Relaxed structures: Al2RuFeO6

Biaxial strain was applied to Al2RuFeO6 in the (0001) plane. Positive strain is tensile. The atoms and the rest of the lattice relaxed, so that the only stress is the imposed one.

Al2RuFeO6 (R3), +0.75% biaxial strain in the (0001) plane, spin-polarized, relaxed in PBEsol (VASP) (doubtful):
{"group": "R3", "cell": {"a": 4.969, "c": 13.24}, "sites": [["Al", "3a", 0, 0, 0.4878], ["Al", "3a", 0, 0, 0.9808], ["Fe", "3a", 0, 0, 0.7755], ["O", "9b", 0.0393, 0.3475, 0.0525], ["O", "9b", 0.0432, 0.6912, 0.5526], ["Ru", "3a", 0, 0, 0.2866]]}

Al2RuFeO6 (R3), +1.5% biaxial strain in the (0001) plane, spin-polarized, relaxed in PBEsol (VASP) (doubtful):
{"group": "R3", "cell": {"a": 5.006, "c": 13.153}, "sites": [["Al", "3a", 0, 0, 0.4886], ["Al", "3a", 0, 0, 0.981], ["Fe", "3a", 0, 0, 0.7745], ["O", "9b", 0.0397, 0.348, 0.0524], ["O", "9b", 0.0432, 0.6909, 0.5528], ["Ru", "3a", 0, 0, 0.2864]]}

Al2RuFeO6 (R3), +2.25% biaxial strain in the (0001) plane, spin-polarized, relaxed in PBEsol (VASP) (doubtful):
{"group": "R3", "cell": {"a": 5.043, "c": 13.067}, "sites": [["Al", "3a", 0, 0, 0.0187], ["Al", "3a", 0, 0, 0.5107], ["Fe", "3a", 0, 0, 0.2265], ["O", "9b", 0.0152, 0.3734, 0.281], ["O", "9b", 0.0192, 0.6427, 0.7805], ["Ru", "3a", 0, 0, 0.7138]]}

Al2RuFeO6 (R3), +2.25% biaxial strain in the (0001) plane, other dimensions held, spin-polarized, relaxed in PBEsol (VASP) (doubtful):
{"group": "R3", "cell": {"a": 5.043, "c": 13.329}, "sites": [["Al", "3a", 0, 0, 0.0194], ["Al", "3a", 0, 0, 0.5108], ["Fe", "3a", 0, 0, 0.2255], ["O", "9b", 0.0158, 0.3739, 0.2813], ["O", "9b", 0.0189, 0.6432, 0.7804], ["Ru", "3a", 0, 0, 0.713]]}
